Relaxed structures: HfTaSe3Te

In HfTaSe3Te, one Se atom in 12 (site 4 of 6) was replaced by S or Cl. All runs used one cell of 24 atoms, in which the atoms and the lattice relaxed.

HfTaSe3Te (Pm), relaxed in PBE+D3(BJ):
{"group": "Pm", "cell": {"a": 6.261, "b": 3.605, "c": 12.473, "beta": 90.09}, "sites": [["Hf", "1a", 0.4994, 0, 0.5159], ["Hf", "1a", 0.5004, 0, 0.9949], ["Se", "1a", 0.1605, 0, 0.8662], ["Se", "1a", 0.8397, 0, 0.1242], ["Se", "1a", 0.8412, 0, 0.639], ["Se", "1b", 0.325, 0.5, 0.6418], ["Se", "1b", 0.327, 0.5, 0.1254], ["Se", "1b", 0.6742, 0.5, 0.8647], ["Ta", "1b", 0.0004, 0.5, 0.9953], ["Ta", "1b", 0.9993, 0.5, 0.5115], ["Te", "1a", 0.1639, 0, 0.3611], ["Te", "1b", 0.669, 0.5, 0.36]]}

S substituting for Se (site 4 of 6) in HfTaSe3Te (Pm), 1 in 12, relaxed in r2SCAN+D3(BJ):
24
Lattice="0 -7.2801 0 6.3286 -3.6401 -0.0075 -0.0148 3.6401 12.7501" pbc="T T T"
Ta 6.326 -7.28 0.068
Hf 3.162 -5.461 0.075
Ta 6.326 -3.64 0.076
Hf 3.162 -1.819 0.075
Se 5.309 -9.097 1.65
Se 5.309 -5.464 1.65
Se 2.063 -7.28 1.672
Se 2.06 -3.64 1.666
Se 0.996 -5.454 4.643
Se 4.265 -3.64 4.597
Se 0.996 -1.826 4.643
S 4.273 -7.28 4.778
Hf 3.174 -5.478 6.127
Hf 3.174 -1.802 6.127
Ta 6.3 -7.28 6.194
Ta -0.003 0 6.202
Te 5.284 -5.455 8.049
Te 2.085 -3.64 8.042
Te 5.284 -1.825 8.049
Te 2.083 0 8.061
Se 4.248 -3.64 11.228
Se 4.249 0 11.231
Se 1 -1.822 11.25
Se 1 1.822 11.25

S substituting for Se (site 4 of 6) in HfTaSe3Te (Pm), 1 in 12, relaxed in PBE+D3(BJ):
24
Lattice="0 -7.1973 0 6.2489 -3.5987 -0.004 -0.008 3.5987 12.451" pbc="T T T"
Ta 6.246 -7.197 0.058
Hf 3.121 -5.399 0.064
Ta 6.245 -3.599 0.066
Hf 3.121 -1.798 0.064
Se 5.241 -8.992 1.674
Se 2.038 -7.197 1.696
Se 5.241 -5.402 1.674
Se 2.034 -3.599 1.688
Se 4.214 -3.599 4.43
Se 0.989 -5.393 4.473
Se 0.989 -1.804 4.473
S 4.223 -7.197 4.61
Hf 3.139 -5.416 5.996
Hf 3.139 -1.781 5.996
Ta 6.225 -7.197 6.06
Ta 0.001 0 6.066
Te 5.22 -5.394 7.945
Te 2.065 -3.599 7.938
Te 5.22 -1.804 7.945
Te 2.062 0 7.957
Se 4.197 -3.599 10.884
Se 0.994 -1.801 10.905
Se 4.2 0 10.888
Se 0.994 1.801 10.905

Cl substituting for Se (site 4 of 6) in HfTaSe3Te (Pm), 1 in 12, relaxed in r2SCAN+D3(BJ):
24
Lattice="0 -7.2853 0 6.3329 -3.6426 -0.0041 -0.0081 3.6426 12.7628" pbc="T T T"
Hf 3.165 -5.464 0.062
Ta 0 -3.643 0.058
Ta 6.329 -3.643 0.064
Hf 3.165 -1.822 0.062
Se 5.312 -9.105 1.636
Se 5.312 -5.466 1.636
Se 2.063 -7.285 1.656
Se 2.06 -3.643 1.652
Se 0.984 -5.458 4.645
Se 4.26 -3.643 4.621
Se 0.984 -1.827 4.645
Cl 4.248 -7.285 4.75
Hf 3.116 -5.415 6.175
Hf 3.116 -1.87 6.175
Ta 0.019 0 6.232
Ta 0.126 -3.643 6.276
Te 5.283 -5.474 8.04
Te 5.283 -1.811 8.04
Te 2.113 -3.643 8.135
Te 2.101 0 8.069
Se 4.262 -3.643 11.229
Se 1.01 -1.823 11.248
Se 4.261 0 11.232
Se 1.01 1.823 11.248

Cl substituting for Se (site 4 of 6) in HfTaSe3Te (Pm), 1 in 12, relaxed in PBE+D3(BJ):
24
Lattice="0 -7.1908 0 6.243 -3.5954 -0.003 -0.006 3.5954 12.5011" pbc="T T T"
Hf 3.12 -5.393 0.05
Ta 0.001 -3.595 0.044
Hf 3.12 -1.798 0.05
Ta 6.24 -3.595 0.051
Se 5.239 -8.988 1.66
Se 2.036 -7.191 1.68
Se 5.239 -5.394 1.66
Se 2.033 -3.595 1.677
Se 0.978 -5.385 4.492
Se 4.2 -3.595 4.465
Se 0.978 -1.806 4.492
Cl 4.196 -7.191 4.598
Hf 3.081 -5.355 6.064
Ta 0.097 -3.595 6.148
Hf 3.081 -1.835 6.064
Ta 0.006 0 6.103
Te 5.211 -5.399 7.968
Te 2.078 -3.595 8.041
Te 5.211 -1.792 7.968
Te 2.073 0 7.992
Se 4.201 -3.595 10.918
Se 0.997 -1.799 10.936
Se 4.199 0 10.921
Se 0.997 1.799 10.936
